Crystal record: Zr6GaSi (P-6m2)

This crystal was modelled from Zr6GaAl (P-6m2) by replacing Al by Si.

How was it computed?
Our DFT code relaxed the cell in r2SCAN, with our DFT code's soft PAW datasets, plane waves to 500 eV, Gaussian smearing of 0.1 eV. That geometry also served for the hybrid HSE06 (our DFT code). A copy was also relaxed with PBEsol (our DFT code) and the machine-learned potential PET-OMat-S.

Computing times, on virtual CPUs of a shared AMD EPYC server
Method | k-points | One run
r2SCAN (our DFT code) | 7×7×7 | 51 s on 1 CPU
PBEsol (our DFT code) | 7×7×7 | 31 s on 1 CPU
LAK (VASP) | 7×7×7 | not given
HSE06 (our DFT code) | 6×6×6 | 60 s on 4 CPUs
PET-OMat-S | n/a | under 1 s on 1 CPU
One run is the wall time to compute the 8-atom cell from scratch, at fixed geometry with those k-points, plus any analysis of its bands, orbitals and charges, which differs between methods.

HSE06 tends to make a metal's bands too wide and its moments too large, so a GGA is often nearer to measurement. The density of states is a broadened average over interpolated bands, and can be 20% or more from the value at the Fermi level itself.

Where are the atoms?
data_Zr6GaSi
_symmetry_space_group_name_H-M 'P-6m2'
_symmetry_Int_Tables_number 187
_cell_length_a 6.118
_cell_length_b 6.118
_cell_length_c 5.002
_cell_angle_alpha 90
_cell_angle_beta 90
_cell_angle_gamma 120
loop_
_atom_site_label
_atom_site_fract_x
_atom_site_fract_y
_atom_site_fract_z
Si1 0 0 0.5
Ga1 0.6667 0.3333 0
Zr1 0.1604 0.3208 0
Zr2 0.5047 0.0093 0.5

What is known of its stability?
At 0 K, PBEsol finds it unstable against strain.

What does the calculation predict?
Formation energy (eV/atom): r2SCAN gives −0.362, PBEsol gives −0.390, PET-OMat-S gives −0.333
Volume per atom (Å³): r2SCAN gives 20.27, PBEsol gives 19.58, PET-OMat-S gives 20.41
Density of states at E_F (states/eV per atom): r2SCAN gives 0.57, HSE06 gives 0.45, PBEsol gives 0.64
Highest phonon at Γ (cm⁻¹): PBEsol gives 241, PET-OMat-S gives 231

It has no band gap in r2SCAN, and the states at the Fermi level are mainly Zr d. It has none in HSE06 either.